MoCr2BiO8 (C2/m)

The starting structure is that of MnMoO4 (C2/m), with Mn replaced by Cr, and the Mo on one of its sites replaced by Bi.

VASP relaxed the atoms and the lattice in PBE+U, with PBE PAW potentials (O, Cr_pv, Mo_pv, Bi), a 520 eV cutoff, Gaussian smearing of 0.05 eV, U = 3.7 eV on Cr d, U = 4.38 eV on Mo d and 4×4×3 k-points along the computed cell's own vectors. r2SCAN was run once at that geometry, with no U, from the same starting spins. Its potential for Cr has the 3p shell in the core. The spins are collinear and spin–orbit coupling is left out, so no moment has an orbital part. An atom's moment is the part within a sphere round it, so the atoms' moments needn't add up to the cell's. In a test, such moments on V to Ni lay typically 0.2 to 0.4 μB from measured ordered moments. In a test, a search of spin orders like the one below ended with antiparallel spins for three in four known antiferromagnets, and with parallel ones for seven in eight ferromagnets.

Computing times, on virtual CPUs of a shared server
Method | k-points | Work | Runs | Total CPU time
PBE+U (VASP) | 4×4×3 | 1 cell of 24 atoms, relaxed | 4 | 2.3 h
r2SCAN (VASP) | 4×4×3 | 1 cell of 24 atoms, fixed geometry | 1 | 65 min
A total includes any relaxation, mostly from another method's geometry, and further runs for band edges, spin states, other properties or references, whose cells and meshes can differ.

The atoms moved far, or the cell changed much in shape, as it relaxed. So its bonds may not be those of the starting structure. The PBE+U formation energy is against the pure elements, each relaxed by the same method but with no U on Cr or Mo. It includes the fitted corrections of Wang et al. (2021) that the Materials Project uses: −0.687 eV for each O, −1.999 eV for each Cr and −3.202 eV for each Mo. In a test on known compounds, such values lay typically 0.05 eV per atom from measured enthalpies, and over 0.18 in one case of ten. It doesn't show whether the crystal is stable against other compounds.

Net spin moment of the 24-atom cell: PBE+U gives 10.00 μB, r2SCAN gives 9.99 μB
Formation energy: PBE+U gives −1.932 eV/atom
Volume: PBE+U gives 12.72 Å³ per atom

In PBE+U the state given has parallel spins, and a gap at the computed k-points. Its spins started with sizes of 4 μB on Cr and 1 μB on Mo. The crystal was first relaxed from a start with parallel spins, and two other patterns of signs were then tried at that geometry. The first state is the one given. The nearest other had antiparallel spins that don't cancel, with a net moment of 4.00 μB for this cell, and lay 4 meV per atom of Cr above it. So small a difference leaves the true order open. The relaxation kept the symmetry of the atoms and their starting spins. Any distortions of under 0.02 Å were then averaged out.

The crystal is monoclinic (C2/m). Its 24-atom cell in POSCAR format:
MoCr2BiO8
1.0
4.8995 -4.2028 0.2999
4.8995 4.2028 0.2999
-1.5525 0 7.3183
O Cr Mo Bi
16 4 2 2
Direct
0.5472 0.198 0.5469
0.802 0.4528 0.4531
0.4528 0.802 0.4531
0.198 0.5472 0.5469
0.7631 0.1049 0.2301
0.8951 0.2369 0.7699
0.2369 0.8951 0.7699
0.1049 0.7631 0.2301
0.868 0.868 0.4943
0.132 0.132 0.5057
0.1309 0.1309 0.0497
0.8691 0.8691 0.9503
0.4737 0.7994 0.091
0.5263 0.2006 0.909
0.2006 0.5263 0.909
0.7994 0.4737 0.091
0.813 0.187 0.5
0.187 0.813 0.5
0.7933 0.7933 0.1831
0.2067 0.2067 0.8169
0.7895 0.2105 0
0.2105 0.7895 0
0.2987 0.2987 0.3478
0.7013 0.7013 0.6522

Spin moments in μB, in the same order of atoms:
PBE+U: −0.08 −0.08 −0.08 −0.08 −0.04 −0.04 −0.04 −0.04 −0.04 −0.04 −0.05 −0.05 −0.03 −0.03 −0.03 −0.03 2.11 2.11 2.97 2.97 0.13 0.13 0.05 0.05
r2SCAN: −0.06 −0.06 −0.06 −0.06 −0.02 −0.02 −0.02 −0.02 −0.03 −0.03 −0.03 −0.03 −0.02 −0.02 −0.02 −0.02 2.02 2.02 2.90 2.90 0.14 0.14 0.06 0.06